Computed properties of La3Y (P63/mmc)

The starting structure is that of Dy3Y (P6_3/mmc), with Dy replaced by La.

Method
PBE: plane-wave DFT (Quantum ESPRESSO), gave the structure
PET-OMAD-S: machine-learned potential, relaxed for itself

Computing times, on virtual CPUs of a shared server
Method | k-points | One run
PBE (Quantum ESPRESSO) | 6×6×6 | 1.9 min on 6 CPUs
PET-OMAD-S | n/a | under 1 s on 1 CPU
One run is the wall time to compute the 8-atom cell from scratch, at fixed geometry with those k-points, plus any analysis of its bands, orbitals and charges, which differs between methods.

The density of states is a broadened average over interpolated bands, and can be 20% or more from the value at the Fermi level itself.

Structure
The crystal is hexagonal (P63/mmc). Its primitive cell in JSON:
{"lattice_angstrom": [[7.5054, 0.0, 0.0], [-3.7527, 6.4998, 0.0], [0.0, 0.0, 5.9975]], "species": ["Y", "Y", "La", "La", "La", "La", "La", "La"], "fractional": [[0.6667, 0.3333, 0.25], [0.3333, 0.6667, 0.75], [0.336, 0.168, 0.75], [0.832, 0.168, 0.75], [0.832, 0.664, 0.75], [0.664, 0.832, 0.25], [0.168, 0.832, 0.25], [0.168, 0.336, 0.25]]}

Properties
Property | Method and value
Formation energy (eV/atom) | PBE gives 0.030, PET-OMAD-S gives 0.050
Volume per atom (Å³) | PBE gives 36.57, PET-OMAD-S gives 33.62
Density of states at E_F (states/eV per atom) | PBE gives 1.84

It has no band gap in PBE.

Stability
At 0 K, PET-OMAD-S finds it unstable, with imaginary vibration at the zone centre (down to 45i cm⁻¹). In PBE it is unstable against its elements.